Ba5SrS2Se4 (C2/m)

This crystal was derived from Ba3SSe2 (Immm) by replacing 16.7% of the Ba by Sr in an ordered pattern.

Structure relaxed by r2SCAN in our DFT code. Also run on that structure: G0W0@PBEsol (VASP). Relaxed separately: PBEsol (our DFT code).

Computing times, on virtual CPUs of a shared AMD EPYC server
Method | k-points | One run
r2SCAN (our DFT code) | 4×4×3 | 89 s on 1 CPU
PBEsol (our DFT code) | 4×4×3 | 58 s on 1 CPU
r2SCAN+D3(BJ)+SOC (our DFT code) | 4×4×3 | 60 s on 4 CPUs
HISS (our DFT code) | 2×2×2 | 88 s on 1 CPU
HSE06 (VASP) | 2×2×2 | not given
G0W0@PBEsol (VASP) | 2×2×2 | not given
evGW0@r2SCAN (VASP) | 2×2×2 | not given
One run is the wall time to compute the 12-atom cell from scratch, at fixed geometry with those k-points, plus any analysis of its bands, orbitals and charges, which differs between methods. Semilocal runs correct the energies, forces and stresses of HISS (our DFT code) and HSE06 (VASP) for a coarse k-mesh, and a single run's time leaves them out.

The G0W0@PBEsol gap is rough, as its basis and k-mesh aren't fully converged. The formation energy's elemental references include the S8 molecule.

The crystal is monoclinic (C2/m). Its primitive cell in POSCAR format:
Ba5SrS2Se4
1.0
-2.2994 -3.2672 -6.9105
2.2994 3.2672 -6.9105
4.5956 -6.5322 0
S Se Sr Ba
2 4 1 5
Direct
0.7567 0.2433 0.7544
0.2433 0.7567 0.2456
0.0805 0.5924 0.755
0.5924 0.0805 0.245
0.4076 0.9195 0.755
0.9195 0.4076 0.245
0 0 0
0.5 0.5 0.5
0.1617 0.1617 0.5
0.661 0.661 0
0.339 0.339 0
0.8383 0.8383 0.5

Property | Method and value
Band gap (eV) | r2SCAN gives 2.46, G0W0@PBEsol gives 3.18, PBEsol gives 1.90
Formation energy (eV/atom) | r2SCAN gives −2.395, PBEsol gives −2.092
Volume per atom (Å³) | r2SCAN gives 34.59, PBEsol gives 33.13
Mean static permittivity | r2SCAN gives 13.0, PBEsol gives 14.5

In r2SCAN the gap is indirect; the valence edge is mainly Se p; the conduction edge is mainly Ba d. The self-consistent evGW0@r2SCAN in the program VASP gives a band gap of 3.47 eV.

At 0 K, r2SCAN finds no imaginary vibration at the zone centre. Its r2SCAN energy of mixing from Ba3SSe2 and Sr3SSe2 in the Immm structure is +9 meV/atom.